Relaxed structures: Y6As5Bi

Films of Y6As5Bi with (010) faces were cut to different thicknesses. Each has the bulk's composition, and bare surfaces. Indices refer to the conventional cell of the ordered crystal (C2/m). On the cubic axes of the simpler crystal in which As and Bi aren't told apart, (010) is of the type {110}. The in-plane lattice was held at the bulk's, and all atoms relaxed.

The (010) surface of Y6As5Bi (C2/m), 6.2 Å film, relaxed in r2SCAN:
12
Lattice="7.2336 0 0 -2.4196 6.8276 0 0 0 17.2979" pbc="T T F"
As 0 0 6.506
As 2.407 3.414 6.506
Y 4.759 1.621 6.641
Y 0.055 5.207 6.641
As 3.617 0 8.649
Y 1.266 1.662 8.649
Bi -1.21 3.414 8.649
Y 3.548 5.166 8.649
Y 4.759 1.621 10.657
Y 0.055 5.207 10.657
As 0 0 10.792
As 2.407 3.414 10.792

The (010) surface of Y6As5Bi (C2/m), 6.2 Å film, relaxed in PBEsol:
12
Lattice="7.1335 -0.0041 0 -2.3901 6.7366 0 0 0 17.2979" pbc="T T F"
As 0 0 6.519
As 2.372 3.366 6.52
Y 4.686 1.587 6.649
Y 0.058 5.146 6.649
As 3.567 -0.002 8.649
Y 1.251 1.637 8.649
Bi -1.195 3.368 8.649
Y 3.493 5.096 8.649
Y 4.686 1.587 10.649
Y 0.058 5.146 10.649
As 0 0 10.779
As 2.372 3.366 10.778

The (010) surface of Y6As5Bi (C2/m), 12.4 Å film, relaxed in r2SCAN:
24
Lattice="7.2336 0 0 -2.4196 6.8276 0 0 0 23.4817" pbc="T T F"
As 0 0 6.478
As 2.407 3.414 6.49
Y 4.762 1.631 6.666
Y 0.052 5.197 6.666
Y 1.268 1.649 8.478
Y 3.546 5.178 8.478
As 3.617 0 8.622
Bi -1.21 3.414 8.636
As 0 0 10.695
As 2.407 3.414 10.651
Y 4.801 1.648 10.862
Y 0.013 5.18 10.862
Y 1.223 1.766 12.619
Y 3.591 5.061 12.619
As 3.617 0 12.831
As -1.21 3.414 12.787
Bi 0 0 14.846
As 2.407 3.414 14.86
Y 4.756 1.765 15.003
Y 0.058 5.063 15.003
Y 1.262 1.783 16.816
Y 3.552 5.045 16.816
As 3.617 0 16.992
As -1.21 3.414 17.003

The (010) surface of Y6As5Bi (C2/m), 12.4 Å film, relaxed in PBEsol:
24
Lattice="7.1335 -0.0041 0 -2.3901 6.7366 0 0 0 23.4817" pbc="T T F"
As 0 0 6.531
As 2.372 3.366 6.547
Y 4.687 1.594 6.719
Y 0.056 5.138 6.719
Y 1.251 1.621 8.549
Y 3.492 5.112 8.549
As 3.567 -0.002 8.684
Bi -1.195 3.368 8.676
As 2.372 3.366 10.647
As 0 0 10.7
Y 4.728 1.62 10.871
Y 0.015 5.112 10.871
Y 1.21 1.744 12.611
Y 3.533 4.988 12.611
As 3.567 -0.002 12.835
As -1.195 3.368 12.782
Bi 0 0 14.806
As 2.372 3.366 14.798
Y 4.688 1.743 14.933
Y 0.056 4.989 14.933
Y 1.251 1.77 16.763
Y 3.492 4.963 16.763
As 3.567 -0.002 16.934
As -1.195 3.368 16.951

The (010) surface of Y6As5Bi (C2/m), 18.6 Å film, relaxed in r2SCAN:
36
Lattice="7.2336 0 0 -2.4196 6.8276 0 0 0 29.6655" pbc="T T F"
As 0 0 6.427
As 2.407 3.414 6.439
Y 4.76 1.629 6.611
Y 0.054 5.199 6.611
Y 1.267 1.649 8.459
Y 3.547 5.179 8.459
As 3.617 0 8.576
Bi -1.21 3.414 8.581
As 0 0 10.642
As 2.407 3.414 10.61
Y 4.801 1.646 10.789
Y 0.013 5.182 10.789
Y 1.229 1.766 12.639
Y 3.585 5.062 12.639
As -1.21 3.414 12.736
As 3.617 0 12.782
Bi 0 0 14.833
Y 4.745 1.785 14.833
As 2.407 3.414 14.833
Y 0.069 5.042 14.833
As 3.617 0 16.884
As -1.21 3.414 16.929
Y 1.229 1.766 17.027
Y 3.585 5.062 17.027
Y 4.801 1.646 18.877
Y 0.013 5.182 18.877
As 0 0 19.023
As 2.407 3.414 19.056
As 3.617 0 21.09
Bi -1.21 3.414 21.084
Y 1.267 1.649 21.207
Y 3.547 5.179 21.207
Y 4.76 1.629 23.054
Y 0.054 5.199 23.054
As 0 0 23.238
As 2.407 3.414 23.226

The (010) surface of Y6As5Bi (C2/m), 18.6 Å film, relaxed in PBEsol:
36
Lattice="7.1335 -0.0041 0 -2.3901 6.7366 0 0 0 29.6655" pbc="T T F"
As 0 0 6.51
As 2.372 3.366 6.525
Y 4.685 1.593 6.705
Y 0.058 5.14 6.705
Y 1.251 1.62 8.575
Y 3.493 5.112 8.575
As 3.567 -0.002 8.677
Bi -1.195 3.368 8.663
As 2.372 3.366 10.648
As 0 0 10.691
Y 4.728 1.619 10.848
Y 0.015 5.114 10.848
Y 1.216 1.746 12.673
Y 3.527 4.987 12.673
As 3.567 -0.002 12.825
As -1.195 3.368 12.765
Bi 0 0 14.833
Y 4.68 1.763 14.833
As 2.372 3.366 14.833
Y 0.064 4.969 14.833
As 3.567 -0.002 16.841
As -1.195 3.368 16.901
Y 1.216 1.746 16.993
Y 3.527 4.987 16.993
Y 4.728 1.619 18.818
Y 0.015 5.114 18.818
As 0 0 18.975
As 2.372 3.366 19.018
As 3.567 -0.002 20.989
Bi -1.195 3.368 21.002
Y 1.251 1.62 21.09
Y 3.493 5.112 21.09
Y 4.685 1.593 22.96
Y 0.058 5.14 22.96
As 2.372 3.366 23.14
As 0 0 23.156
